Mg3GaAs (Pm-3m)

This crystal was modelled from Zn3GaN (Pm-3m; itself made from Mn3IrN by substitution) by replacing Zn by Cu, then replacing Cu by Mg, then replacing N by As.

Method
PBEsol: plane-wave DFT (Quantum ESPRESSO), gave the structure
PET-MAD-S 1.6: machine-learned potential, relaxed for itself
r2SCAN: meta-GGA DFT (VASP), relaxed for itself

Computing times, on virtual CPUs of a shared Intel Xeon (Granite Rapids) server
Method | k-points | One run
PBEsol (Quantum ESPRESSO) | 9×9×9 | 2.5 min on 2 CPUs
r2SCAN (VASP) | 9×9×9 | not given
PET-MAD-S 1.6 | n/a | under 1 s on 1 CPU
One run is the wall time to compute the 5-atom cell from scratch, at fixed geometry with those k-points, plus any analysis of its bands, orbitals and charges, which differs between methods.

A machine-learned potential finds that this structure, once disturbed, distorts and gains at least 273 meV per atom. The density of states is a broadened average over interpolated bands, and can be 20% or more from the value at the Fermi level itself.

Structure
The crystal is cubic (Pm-3m). Its primitive cell in fractional coordinates:
a, b, c = 4.971, 4.971, 4.971 Å; α, β, γ = 90°, 90°, 90°
As 0.5 0.5 0.5
Mg 0 0.5 0.5
Mg 0.5 0.5 0
Mg 0.5 0 0.5
Ga 0 0 0

Stability
At 0 K, PBEsol in the program VASP finds it unstable, with imaginary vibration at the zone centre (down to 110i cm⁻¹). In PBEsol it is unstable against its elements.

Properties
Property | Method and value
Formation energy (eV/atom) | PBEsol gives 0.082, PET-MAD-S 1.6 gives 0.041, r2SCAN gives 0.033
Volume per atom (Å³) | PBEsol gives 24.57, PET-MAD-S 1.6 gives 24.84, r2SCAN gives 24.42
Bulk modulus (GPa) | PBEsol gives 39, PET-MAD-S 1.6 gives 38, r2SCAN gives 43
Density of states at E_F (states/eV per atom) | PBEsol gives 0.58, r2SCAN gives 0.48
Shear modulus (GPa) | PBEsol gives 15, PET-MAD-S 1.6 gives 15, r2SCAN gives 20
Debye temperature from elasticity (K) | PBEsol gives 260, PET-MAD-S 1.6 gives 260, r2SCAN gives 297

It has no band gap in PBEsol.